Relaxed structures: NaTiS2

The outermost plane of Na on both faces of a (11-20) film of NaTiS2 was replaced by Li, K or Ag. The film has 24 atoms in its cell. They relaxed, at the in-plane lattice that an earlier step gave it.

A (11-20) film of NaTiS2, about 10 Å thick, relaxed in PBEsol:
24
Lattice="6.9879 -0.0002 0 -1.7265 5.7634 0 0 0 21.6839" pbc="T T F"
S 1.833 1.403 6.344
Na -0.863 2.882 6.279
S 3.428 4.36 6.344
Ti 3.494 0 7.056
Na 0 0 7.971
S 4.651 1.497 8.342
Ti 2.631 2.882 8.327
S 0.61 4.267 8.342
S 1.541 1.485 9.933
S 3.72 4.278 9.933
Ti 3.494 0 10.061
Na -0.863 2.882 10.114
Na 0 0 11.57
Ti 2.631 2.882 11.623
S 4.583 1.396 11.751
S 0.678 4.367 11.751
S 1.473 1.385 13.342
S 3.788 4.378 13.342
Ti 3.494 0 13.357
Na -0.863 2.882 13.713
Ti 2.631 2.882 14.627
S 4.291 1.479 15.34
S 0.97 4.285 15.34
Na 0 0 15.405

A (11-20) film of NaTiS2, about 10 Å thick, with Li for the outermost Na, spin-polarized, relaxed in PBEsol:
24
Lattice="6.9879 -0.0002 0 -1.7265 5.7634 0 0 0 22.1258" pbc="T T F"
S 1.784 1.401 6.59
S 3.477 4.362 6.59
Li -0.863 2.882 7.007
Ti 3.494 0 7.263
Na 0 0 8.226
Ti 2.631 2.882 8.375
S 4.685 1.531 8.515
S 0.576 4.232 8.515
Ti 3.494 0 10.16
S 1.583 1.537 10.152
S 3.678 4.226 10.152
Na -0.863 2.882 10.389
Na 0 0 11.737
S 4.541 1.345 11.974
Ti 2.631 2.882 11.966
S 0.72 4.419 11.974
S 1.439 1.35 13.611
S 3.822 4.413 13.611
Ti 3.494 0 13.751
Na -0.863 2.882 13.899
Ti 2.631 2.882 14.863
Li 0 0 15.119
S 4.341 1.481 15.535
S 0.921 4.282 15.535

A (11-20) film of NaTiS2, about 10 Å thick, with K for the outermost Na, relaxed in PBEsol:
24
Lattice="6.9879 -0.0002 0 -1.7265 5.7634 0 0 0 22.1258" pbc="T T F"
K -0.863 2.882 6.069
S 1.883 1.381 6.514
S 3.378 4.382 6.514
Ti 3.494 0 7.309
Na 0 0 8.173
S 4.648 1.495 8.586
Ti 2.631 2.882 8.556
S 0.614 4.268 8.586
S 1.538 1.477 10.141
S 3.723 4.287 10.141
Ti 3.494 0 10.312
Na -0.863 2.882 10.337
Na 0 0 11.788
Ti 2.631 2.882 11.813
S 4.586 1.405 11.985
S 0.675 4.358 11.985
S 1.477 1.386 13.54
S 3.785 4.377 13.54
Ti 3.494 0 13.57
Na -0.863 2.882 13.953
Ti 2.631 2.882 14.816
S 4.242 1.5 15.612
S 1.02 4.263 15.612
K 0 0 16.057

A (11-20) film of NaTiS2, about 10 Å thick, with Ag for the outermost Na, relaxed in PBEsol:
24
Lattice="6.9879 -0.0002 0 -1.7265 5.7634 0 0 0 22.1258" pbc="T T F"
S 1.799 1.435 6.604
S 3.462 4.328 6.604
Ag -0.863 2.882 7.076
Ti 3.494 0 7.235
Na 0 0 8.132
Ti 2.631 2.882 8.446
S 4.651 1.488 8.529
S 0.611 4.275 8.529
S 1.551 1.514 10.148
S 3.71 4.249 10.148
Ti 3.494 0 10.265
Na -0.863 2.882 10.351
Na 0 0 11.775
Ti 2.631 2.882 11.861
S 4.574 1.367 11.977
S 0.688 4.396 11.977
S 1.474 1.393 13.597
S 3.787 4.37 13.597
Ti 3.494 0 13.679
Na -0.863 2.882 13.994
Ti 2.631 2.882 14.891
Ag 0 0 15.049
S 4.325 1.447 15.522
S 0.936 4.317 15.522
